Relaxed structures: NbWMoSi6

One point defect at a time was put into NbWMoSi6: O interstitial; B interstitial. The perfect cell has 27 atoms. Its lattice was held, and the atoms relaxed.

NbWMoSi6 (Fmm2), relaxed in r2SCAN (VASP):
{"group": "Fmm2", "cell": {"a": 4.569, "b": 7.927, "c": 13.704}, "sites": [["Mo", "4a", 0, 0, 0.3323], ["Nb", "4a", 0, 0, 0], ["Si", "8c", 0, 0.1657, 0.8326], ["Si", "8c", 0, 0.166, 0.1677], ["Si", "8c", 0, 0.166, 0.4998], ["W", "4a", 0, 0, 0.6676]]}

NbWMoSi6 (Fmm2), relaxed in PBE (VASP):
{"group": "Fmm2", "cell": {"a": 4.589, "b": 7.982, "c": 13.764}, "sites": [["Mo", "4a", 0, 0, 0.3323], ["Nb", "4a", 0, 0, 0], ["Si", "8c", 0, 0.1659, 0.8327], ["Si", "8c", 0, 0.1661, 0.1676], ["Si", "8c", 0, 0.1661, 0.4997], ["W", "4a", 0, 0, 0.6677]]}

A neutral O interstitial in NbWMoSi6 (Fmm2), 27-atom cell, relaxed in r2SCAN (VASP):
{"group": "Fmm2", "cell": {"a": 7.927, "b": 13.706, "c": 13.704}, "sites": [["Mo", "4a", 0, 0, 0.0105], ["Mo", "8c", 0, 0.1682, 0.495], ["Nb", "4a", 0, 0, 0.3281], ["Nb", "8c", 0, 0.1652, 0.8279], ["O", "4a", 0, 0, 0.8669], ["Si", "8d", 0.1652, 0, 0.155], ["Si", "8d", 0.1683, 0, 0.4927], ["Si", "8d", 0.1879, 0, 0.8011], ["Si", "16e", 0.1662, 0.1675, 0.3298], ["Si", "16e", 0.1673, 0.1672, 0.6591], ["Si", "16e", 0.1677, 0.168, 0.9965], ["W", "4a", 0, 0, 0.6519], ["W", "8c", 0, 0.1683, 0.1621]]}

A neutral O interstitial in NbWMoSi6 (Fmm2), 27-atom cell, relaxed in PBE (VASP):
{"group": "Fmm2", "cell": {"a": 7.982, "b": 13.766, "c": 13.764}, "sites": [["Mo", "4a", 0, 0, 0.0109], ["Mo", "8c", 0, 0.1682, 0.4949], ["Nb", "4a", 0, 0, 0.3282], ["Nb", "8c", 0, 0.1653, 0.8277], ["O", "4a", 0, 0, 0.8678], ["Si", "8d", 0.1657, 0, 0.1551], ["Si", "8d", 0.1687, 0, 0.4924], ["Si", "8d", 0.1886, 0, 0.8017], ["Si", "16e", 0.1663, 0.1677, 0.3298], ["Si", "16e", 0.1673, 0.1672, 0.6591], ["Si", "16e", 0.1679, 0.1679, 0.9962], ["W", "4a", 0, 0, 0.6521], ["W", "8c", 0, 0.1682, 0.162]]}

A neutral B interstitial in NbWMoSi6 (Fmm2), 27-atom cell, relaxed in r2SCAN (VASP):
28
Lattice="0 3.9634 -6.852 0 -3.9634 -6.852 -6.8531 -3.9634 0" pbc="T T T"
Si -6.848 -5.25 -11.38
Mo -4.567 -3.964 -11.398
Si -6.846 -2.677 -11.447
Si -2.285 -2.643 -11.415
Mo -2.284 0 -11.402
Si -4.397 -2.679 -9.316
W -6.84 -3.931 -9.144
Si -2.253 -1.29 -9.139
W -4.582 -0.032 -9.144
Si -2.316 1.29 -9.139
B -5.711 -1.982 -8
Si -4.563 -6.597 -6.85
Si -2.315 -5.256 -6.858
Nb -4.597 -3.922 -6.875
Si -2.253 -2.671 -6.858
Si -0.006 -1.329 -6.85
Nb -6.825 -0.042 -6.875
Nb -2.284 0 -6.848
Si -4.405 -1.276 -6.66
Si -0.164 1.276 -6.66
Si -4.576 -5.25 -4.595
Si -2.284 -1.321 -4.563
Si -4.573 -2.677 -4.528
Mo -0.001 0.001 -4.546
Si -0.172 -1.284 -2.464
Si -4.567 -1.321 -2.297
W -2.284 0 -2.308
Si -0.002 1.321 -2.297

A neutral B interstitial in NbWMoSi6 (Fmm2), 27-atom cell, relaxed in PBE (VASP):
28
Lattice="0 3.991 -6.882 0 -3.991 -6.882 -6.8832 -3.991 0" pbc="T T T"
Si -6.875 -2.694 -11.5
Si -2.295 -2.659 -11.466
Mo -2.294 0 -11.453
Si -6.877 -5.288 -11.43
Mo -4.588 -3.992 -11.448
Si -4.416 -2.693 -9.357
W -6.87 -3.957 -9.184
Si -2.261 -1.3 -9.178
W -4.602 -0.034 -9.184
Si -2.327 1.3 -9.178
B -5.736 -1.995 -8.034
Si -4.584 -6.642 -6.881
Si -2.326 -5.294 -6.888
Nb -4.617 -3.948 -6.905
Si -2.262 -2.688 -6.887
Si -0.005 -1.34 -6.881
Nb -6.855 -0.043 -6.905
Nb -2.294 0 -6.878
Si -4.425 -1.29 -6.688
Si -0.164 1.29 -6.688
Si -4.597 -5.288 -4.618
Si -2.294 -1.332 -4.584
Mo 0 0.001 -4.566
Si -4.595 -2.695 -4.548
Si -0.172 -1.298 -2.475
Si -4.588 -1.33 -2.306
W -2.294 0 -2.317
Si 0 1.33 -2.306
